Relaxed structures: AlN

Biaxial strain was applied to AlN in the (0001) plane. Positive strain is tensile. The atoms and the rest of the lattice relaxed, so that the only stress is the imposed one.

AlN (P63mc), relaxed in PBE+D3(BJ) (VASP):
{"group": "P6_3mc", "cell": {"a": 3.108, "c": 4.977}, "sites": [["Al", "2b", "1/3", "2/3", 0.9991], ["N", "2b", "1/3", "2/3", 0.3809]]}

AlN (P63mc), relaxed in LAK (VASP):
{"group": "P6_3mc", "cell": {"a": 3.112, "c": 4.992}, "sites": [["Al", "2b", "1/3", "2/3", 0.9993], ["N", "2b", "1/3", "2/3", 0.3807]]}

AlN (P63mc), -2% biaxial strain in the (0001) plane, relaxed in PBE+D3(BJ) (VASP):
{"group": "P6_3mc", "cell": {"a": 3.046, "c": 5.033}, "sites": [["Al", "2b", "1/3", "2/3", 0.002], ["N", "2b", "1/3", "2/3", 0.378]]}

AlN (P63mc), -2% biaxial strain in the (0001) plane, relaxed in LAK (VASP):
{"group": "P6_3mc", "cell": {"a": 3.05, "c": 5.04}, "sites": [["Al", "2b", "1/3", "2/3", 0.0018], ["N", "2b", "1/3", "2/3", 0.3782]]}

AlN (P63mc), -2% biaxial strain in the (0001) plane, relaxed in LDA (CP2K):
{"group": "P6_3mc", "cell": {"a": 3.018, "c": 4.992}, "sites": [["Al", "2b", "1/3", "2/3", 0.002], ["N", "2b", "1/3", "2/3", 0.378]]}

AlN (P63mc), -1% biaxial strain in the (0001) plane, relaxed in PBE+D3(BJ) (VASP):
{"group": "P6_3mc", "cell": {"a": 3.077, "c": 5.005}, "sites": [["Al", "2b", "1/3", "2/3", 0.0005], ["N", "2b", "1/3", "2/3", 0.3795]]}

AlN (P63mc), -1% biaxial strain in the (0001) plane, relaxed in LAK (VASP):
{"group": "P6_3mc", "cell": {"a": 3.081, "c": 5.016}, "sites": [["Al", "2b", "1/3", "2/3", 0.0006], ["N", "2b", "1/3", "2/3", 0.3794]]}

AlN (P63mc), -1% biaxial strain in the (0001) plane, relaxed in LDA (CP2K):
{"group": "P6_3mc", "cell": {"a": 3.049, "c": 4.967}, "sites": [["Al", "2b", "1/3", "2/3", 0.0007], ["N", "2b", "1/3", "2/3", 0.3793]]}

AlN (P63mc), +1% biaxial strain in the (0001) plane, relaxed in PBE+D3(BJ) (VASP):
{"group": "P6_3mc", "cell": {"a": 3.139, "c": 4.947}, "sites": [["Al", "2b", "1/3", "2/3", 0.9976], ["N", "2b", "1/3", "2/3", 0.3824]]}

AlN (P63mc), +1% biaxial strain in the (0001) plane, relaxed in LAK (VASP):
{"group": "P6_3mc", "cell": {"a": 3.143, "c": 4.967}, "sites": [["Al", "2b", "1/3", "2/3", 0.9981], ["N", "2b", "1/3", "2/3", 0.3819]]}

AlN (P63mc), +1% biaxial strain in the (0001) plane, relaxed in LDA (CP2K):
{"group": "P6_3mc", "cell": {"a": 3.111, "c": 4.912}, "sites": [["Al", "2b", "1/3", "2/3", 0.9979], ["N", "2b", "1/3", "2/3", 0.3821]]}

AlN (P63mc), +2% biaxial strain in the (0001) plane, relaxed in PBE+D3(BJ) (VASP):
{"group": "P6_3mc", "cell": {"a": 3.17, "c": 4.916}, "sites": [["Al", "2b", "1/3", "2/3", 0.9961], ["N", "2b", "1/3", "2/3", 0.3839]]}

AlN (P63mc), +2% biaxial strain in the (0001) plane, relaxed in LAK (VASP):
{"group": "P6_3mc", "cell": {"a": 3.174, "c": 4.94}, "sites": [["Al", "2b", "1/3", "2/3", 0.9969], ["N", "2b", "1/3", "2/3", 0.3831]]}

AlN (P63mc), +2% biaxial strain in the (0001) plane, relaxed in LDA (CP2K):
{"group": "P6_3mc", "cell": {"a": 3.142, "c": 4.882}, "sites": [["Al", "2b", "1/3", "2/3", 0.9964], ["N", "2b", "1/3", "2/3", 0.3836]]}

AlN (P63mc), +2% biaxial strain in the (0001) plane, other dimensions held, relaxed in PBE+D3(BJ) (VASP):
{"group": "P6_3mc", "cell": {"a": 3.17, "c": 4.977}, "sites": [["Al", "2b", "1/3", "2/3", 0.9974], ["N", "2b", "1/3", "2/3", 0.3826]]}

AlN (P63mc), +2% biaxial strain in the (0001) plane, other dimensions held, relaxed in LAK (VASP):
{"group": "P6_3mc", "cell": {"a": 3.174, "c": 4.992}, "sites": [["Al", "2b", "1/3", "2/3", 0.9979], ["N", "2b", "1/3", "2/3", 0.3821]]}

AlN (P63mc), +2% biaxial strain in the (0001) plane, other dimensions held, relaxed in LDA (CP2K):
{"group": "P6_3mc", "cell": {"a": 3.142, "c": 4.94}, "sites": [["Al", "2b", "1/3", "2/3", 0.9977], ["N", "2b", "1/3", "2/3", 0.3823]]}
